Relaxed structures: MnPtO3

In MnPtO3, every Pt atom was replaced by Ti, Hf, Ir or Pb. Each began in the structure of MnPtO3, and the atoms and the lattice relaxed within its symmetry.

MnPtO3 (R-3), spin-polarized, relaxed in B3PW91 (VASP):
{"group": "R-3", "cell": {"a": 5.277, "c": 14.324}, "sites": [["Mn", "6c", 0, 0, 0.1345], ["O", "18f", 0.0169, 0.7019, 0.2561], ["Pt", "6c", 0, 0, 0.3398]]}

MnPtO3 (R-3), spin-polarized, relaxed in HSE06 (our DFT code):
{"group": "R-3", "cell": {"a": 5.252, "c": 14.295}, "sites": [["Mn", "6c", 0, 0, 0.1348], ["O", "18f", 0.0175, 0.7023, 0.2565], ["Pt", "6c", 0, 0, 0.3396]]}

MnTiO3 (R-3), spin-polarized, relaxed in HSE06 (our DFT code):
{"group": "R-3", "cell": {"a": 5.12, "c": 14.296}, "sites": [["Mn", "6c", 0, 0, 0.1407], ["O", "18f", 0.0137, 0.6359, 0.9231], ["Ti", "6c", 0, 0, 0.3524]]}

MnHfO3 (R-3), spin-polarized, relaxed in r2SCAN (our DFT code):
{"group": "R-3", "cell": {"a": 5.396, "c": 14.403}, "sites": [["Hf", "6c", 0, 0, 0.3529], ["Mn", "6c", 0, 0, 0.1393], ["O", "18f", 0.0152, 0.3078, 0.2535]]}

MnHfO3 (R-3), spin-polarized, relaxed in PBEsol (our DFT code):
{"group": "R-3", "cell": {"a": 5.367, "c": 14.276}, "sites": [["Hf", "6c", 0, 0, 0.3531], ["Mn", "6c", 0, 0, 0.1391], ["O", "18f", 0.0124, 0.3068, 0.2529]]}

MnHfO3 (R-3), spin-polarized, relaxed in B3PW91 (VASP):
{"group": "R-3", "cell": {"a": 5.397, "c": 14.486}, "sites": [["Hf", "6c", 0, 0, 0.3516], ["Mn", "6c", 0, 0, 0.1388], ["O", "18f", 0.0175, 0.3089, 0.2545]]}

MnHfO3 (R-3), spin-polarized, relaxed in HSE06 (our DFT code):
{"group": "R-3", "cell": {"a": 5.406, "c": 14.47}, "sites": [["Hf", "6c", 0, 0, 0.3523], ["Mn", "6c", 0, 0, 0.1392], ["O", "18f", 0.0164, 0.7084, 0.2541]]}

MnIrO3 (R-3), spin-polarized, not the ground state, relaxed in PBEsol (our DFT code):
{"group": "R-3", "cell": {"a": 5.182, "c": 13.536}, "sites": [["Ir", "6c", 0, 0, 0.3437], ["Mn", "6c", 0, 0, 0.1414], ["O", "18f", 0.0051, 0.3104, 0.2505]]}

MnPbO3 (R-3), spin-polarized, relaxed in HSE06 (our DFT code) (doubtful: it relaxed to a cell whose proportions differ from the given one's by over 8%):
{"group": "R-3", "cell": {"a": 4.98, "c": 24.361}, "sites": [["Mn", "6c", 0, 0, 0.1667], ["O", "18f", 0, 0.6257, 0.5427], ["Pb", "6c", 0, 0, 0.4086]]}

MnHfO3 (R-3), held on the lattice of MnPtO3, spin-polarized, relaxed in r2SCAN (our DFT code):
{"group": "R-3", "cell": {"a": 5.274, "c": 14.118}, "sites": [["Hf", "6c", 0, 0, 0.3545], ["Mn", "6c", 0, 0, 0.14], ["O", "18f", 0.0114, 0.7063, 0.2522]]}

MnHfO3 (R-3), held on the lattice of MnPtO3, spin-polarized, relaxed in PBEsol (our DFT code):
{"group": "R-3", "cell": {"a": 5.252, "c": 13.918}, "sites": [["Hf", "6c", 0, 0, 0.355], ["Mn", "6c", 0, 0, 0.1394], ["O", "18f", 0.0085, 0.7049, 0.2514]]}

MnHfO3 (R-3), held on the lattice of MnPtO3, spin-polarized, relaxed in HSE06 (our DFT code):
{"group": "R-3", "cell": {"a": 5.252, "c": 14.293}, "sites": [["Hf", "6c", 0, 0, 0.3539], ["Mn", "6c", 0, 0, 0.1411], ["O", "18f", 0.0118, 0.7065, 0.2529]]}
